Relaxed structures: Cs2K2HgAs2

One point defect at a time was put into Cs2K2HgAs2: Hg-on-As antisite; Cs vacancy; Hg vacancy. The perfect cell has 28 atoms. Its lattice was held, and the atoms relaxed.

Cs2K2HgAs2 (R-3m), relaxed in r2SCAN:
{"group": "R-3m", "cell": {"a": 5.902, "c": 30.137}, "sites": [["As", "6c", 0, 0, 0.0824], ["Cs", "6c", 0, 0, 0.2052], ["Hg", "3a", 0, 0, 0], ["K", "6c", 0, 0, 0.3826]]}

Cs2K2HgAs2 (R-3m), relaxed in PBEsol:
{"group": "R-3m", "cell": {"a": 5.839, "c": 29.621}, "sites": [["As", "6c", 0, 0, 0.0836], ["Cs", "6c", 0, 0, 0.2054], ["Hg", "3a", 0, 0, 0], ["K", "6c", 0, 0, 0.3837]]}

Cs2K2HgAs2 (R-3m), relaxed in r2SCAN+rVV10:
{"group": "R-3m", "cell": {"a": 5.831, "c": 29.954}, "sites": [["As", "6c", 0, 0, 0.0827], ["Cs", "6c", 0, 0, 0.2046], ["Hg", "3a", 0, 0, 0], ["K", "6c", 0, 0, 0.3821]]}

A neutral Hg-on-As antisite in Cs2K2HgAs2 (R-3m), 28-atom cell, spin-polarized, relaxed in r2SCAN:
{"group": "R3m", "cell": {"a": 11.803, "c": 30.137}, "sites": [["As", "3a", 0, 0, 0.0877], ["As", "9b", 0.0051, 0.5026, 0.0821], ["As", "9b", 0.1678, 0.3357, 0.251], ["Cs", "3a", 0, 0, 0.2087], ["Cs", "3a", 0, 0, 0.7831], ["Cs", "9b", 0.0039, 0.502, 0.7957], ["Cs", "9b", 0.0078, 0.5039, 0.202], ["Hg", "3a", 0, 0, 0.003], ["Hg", "3a", 0, 0, 0.9083], ["Hg", "9b", 0.167, 0.3339, 0.3334], ["K", "3a", 0, 0, 0.3854], ["K", "3a", 0, 0, 0.6176], ["K", "9b", 0.17, 0.34, 0.7168], ["K", "9b", 0.1708, 0.3415, 0.9544]]}

A neutral Hg-on-As antisite in Cs2K2HgAs2 (R-3m), 28-atom cell, spin-polarized, relaxed in PBEsol:
{"group": "R3m", "cell": {"a": 11.679, "c": 29.621}, "sites": [["As", "3a", 0, 0, 0.4113], ["As", "9b", 0.0023, 0.5012, 0.5835], ["As", "9b", 0.1689, 0.3379, 0.7501], ["Cs", "3a", 0, 0, 0.2907], ["Cs", "3a", 0, 0, 0.7171], ["Cs", "9b", 0.1687, 0.3374, 0.0378], ["Cs", "9b", 0.1703, 0.3405, 0.6311], ["Hg", "3a", 0, 0, 0.497], ["Hg", "3a", 0, 0, 0.5924], ["Hg", "9b", 0.0004, 0.5002, 0.5], ["K", "3a", 0, 0, 0.1134], ["K", "3a", 0, 0, 0.8834], ["K", "9b", 0.0064, 0.5032, 0.116], ["K", "9b", 0.0074, 0.5037, 0.8798]]}

A neutral Hg-on-As antisite in Cs2K2HgAs2 (R-3m), 28-atom cell, spin-polarized, relaxed in r2SCAN+rVV10:
{"group": "R3m", "cell": {"a": 11.663, "c": 29.954}, "sites": [["As", "3a", 0, 0, 0.4123], ["As", "9b", 0.0024, 0.5012, 0.5826], ["As", "9b", 0.1693, 0.3385, 0.751], ["Cs", "3a", 0, 0, 0.2916], ["Cs", "3a", 0, 0, 0.7162], ["Cs", "9b", 0.1684, 0.3369, 0.0371], ["Cs", "9b", 0.1703, 0.3406, 0.6317], ["Hg", "3a", 0, 0, 0.4971], ["Hg", "3a", 0, 0, 0.5917], ["Hg", "9b", 0.0007, 0.5004, 0.5], ["K", "3a", 0, 0, 0.1156], ["K", "3a", 0, 0, 0.8818], ["K", "9b", 0.0059, 0.503, 0.1169], ["K", "9b", 0.0064, 0.5032, 0.8787]]}

A neutral Cs vacancy in Cs2K2HgAs2 (R-3m), 28-atom cell, spin-polarized, relaxed in r2SCAN:
{"group": "R3m", "cell": {"a": 11.803, "c": 30.137}, "sites": [["As", "3a", 0, 0, 0.09], ["As", "3a", 0, 0, 0.9263], ["As", "9b", 0.0101, 0.505, 0.0785], ["As", "9b", 0.1685, 0.3369, 0.2476], ["Cs", "3a", 0, 0, 0.2077], ["Cs", "9b", 0.1686, 0.3373, 0.1276], ["Cs", "9b", 0.1797, 0.3594, 0.5332], ["Hg", "3a", 0, 0, 0.0082], ["Hg", "9b", 0.0015, 0.5008, 0.9965], ["K", "3a", 0, 0, 0.3802], ["K", "3a", 0, 0, 0.6098], ["K", "9b", 0.0042, 0.5021, 0.6212], ["K", "9b", 0.0252, 0.5126, 0.3898]]}

A neutral Cs vacancy in Cs2K2HgAs2 (R-3m), 28-atom cell, spin-polarized, relaxed in PBEsol:
{"group": "R3m", "cell": {"a": 11.679, "c": 29.621}, "sites": [["As", "3a", 0, 0, 0.4092], ["As", "3a", 0, 0, 0.5753], ["As", "9b", 0.0034, 0.5017, 0.5868], ["As", "9b", 0.1719, 0.3437, 0.7535], ["Cs", "3a", 0, 0, 0.292], ["Cs", "9b", 0.0033, 0.5017, 0.7062], ["Cs", "9b", 0.0245, 0.5122, 0.2998], ["Hg", "3a", 0, 0, 0.4921], ["Hg", "9b", 0.1677, 0.3353, 0.8368], ["K", "3a", 0, 0, 0.1187], ["K", "3a", 0, 0, 0.8914], ["K", "9b", 0.1689, 0.3377, 0.2132], ["K", "9b", 0.1801, 0.3602, 0.4423]]}

A neutral Cs vacancy in Cs2K2HgAs2 (R-3m), 28-atom cell, spin-polarized, relaxed in r2SCAN+rVV10:
{"group": "R3m", "cell": {"a": 11.663, "c": 29.954}, "sites": [["As", "3a", 0, 0, 0.41], ["As", "3a", 0, 0, 0.5742], ["As", "9b", 0.0037, 0.5018, 0.5858], ["As", "9b", 0.1713, 0.3426, 0.7544], ["Cs", "3a", 0, 0, 0.2927], ["Cs", "9b", 0.0045, 0.5023, 0.7051], ["Cs", "9b", 0.0257, 0.5129, 0.3006], ["Hg", "3a", 0, 0, 0.492], ["Hg", "9b", 0.1672, 0.3345, 0.8367], ["K", "3a", 0, 0, 0.1205], ["K", "3a", 0, 0, 0.8889], ["K", "9b", 0.1685, 0.3369, 0.212], ["K", "9b", 0.1775, 0.3549, 0.4442]]}

A neutral Hg vacancy in Cs2K2HgAs2 (R-3m), 28-atom cell, relaxed in r2SCAN:
{"group": "R-3m", "cell": {"a": 11.803, "c": 30.137}, "sites": [["As", "6c", 0, 0, 0.044], ["As", "18h", 0.0033, 0.5016, 0.0825], ["Cs", "6c", 0, 0, 0.2157], ["Cs", "18h", 0.0219, 0.5109, 0.79], ["Hg", "9e", 0, 0.5, 0], ["K", "6c", 0, 0, 0.3897], ["K", "18h", 0.0082, 0.5041, 0.6326]]}

A neutral Hg vacancy in Cs2K2HgAs2 (R-3m), 28-atom cell, relaxed in PBEsol:
{"group": "R-3m", "cell": {"a": 11.679, "c": 29.621}, "sites": [["As", "6c", 0, 0, 0.0443], ["As", "18h", 0.0033, 0.5016, 0.0837], ["Cs", "6c", 0, 0, 0.2165], ["Cs", "18h", 0.0216, 0.5108, 0.7898], ["Hg", "9e", 0, 0.5, 0], ["K", "6c", 0, 0, 0.3908], ["K", "18h", 0.0079, 0.504, 0.6314]]}

A neutral Hg vacancy in Cs2K2HgAs2 (R-3m), 28-atom cell, relaxed in r2SCAN+rVV10:
{"group": "R-3m", "cell": {"a": 11.663, "c": 29.954}, "sites": [["As", "6c", 0, 0, 0.0441], ["As", "18h", 0.0021, 0.501, 0.0828], ["Cs", "6c", 0, 0, 0.2127], ["Cs", "18h", 0.0228, 0.5114, 0.7903], ["Hg", "9e", 0, 0.5, 0], ["K", "6c", 0, 0, 0.3891], ["K", "18h", 0.0063, 0.5032, 0.6327]]}
